AgAu3Hg4Te4I4 (Pm)

This crystal was built from AgHgTeI (Pmma; itself made from AgHgSI by substitution) by replacing 75% of the Ag by Au in an ordered pattern.

Method
The geometry is from PBEsol (Quantum ESPRESSO, 50 Ry cutoff) under symmetry constraints. Single-point runs followed with the hybrid r2SCAN0 (VASP). Values from the machine-learned potential PET-OMAD-S follow a separate relaxation.

Computing times, on virtual CPUs of a shared server
Method | k-points | One run
PBEsol (Quantum ESPRESSO) | 2×5×3 | 5.8 min on 8 CPUs
r2SCAN (VASP) | 2×5×3 | not given
r2SCAN0 (VASP) | 1×3×2 | not given
PET-OMAD-S | n/a | under 1 s on 1 CPU
One run is the wall time to compute the 16-atom cell from scratch, at fixed geometry with those k-points, plus any analysis of its bands, orbitals and charges, which differs between methods.

An atom moved by 0.9 Å as the cell relaxed, so its bonds may not be those that it was built with. A machine-learned potential finds that this structure, once disturbed, distorts and gains at least 13 meV per atom. Spin-orbit coupling is left out of the properties listed below, though the crystal holds Hg, I and Te. The formation energy's elemental references include the I2 molecule.

Structure
The crystal is monoclinic (Pm). Its primitive cell in POSCAR format:
AgAu3Hg4Te4I4
1.0
10.0087 0 -0.0275
0 4.8468 0
-0.0358 0 10.7178
Ag Au Te I Hg
1 3 4 4 4
Direct
0.3481 0 0.2538
0.8662 0 0.7419
0.5977 0 0.8324
0.0798 0 0.1566
0.4784 0.5 0.2605
0.5169 0.5 0.7602
0.0124 0.5 0.2418
0.9817 0.5 0.7407
0.7429 0 0.505
0.2814 0 0.9832
0.245 0 0.5011
0.7922 0 0.0171
0.7421 0.5 0.2118
0.0374 0.5 0.4938
0.2471 0.5 0.7924
0.5307 0.5 0.5078

Properties
Band gap (eV): PBEsol gives 0.45, r2SCAN0 gives 2.01
Formation energy (eV/atom): PBEsol gives −0.162, PET-OMAD-S gives −0.143
Volume per atom (Å³): PBEsol gives 32.49, PET-OMAD-S gives 32.88
Bulk modulus (GPa): PET-OMAD-S gives 26

In PBEsol the gap is direct; the valence edge is mainly Te p and Au d.

Stability
At 0 K, PET-OMAD-S finds no imaginary vibration in a supercell of 32 atoms.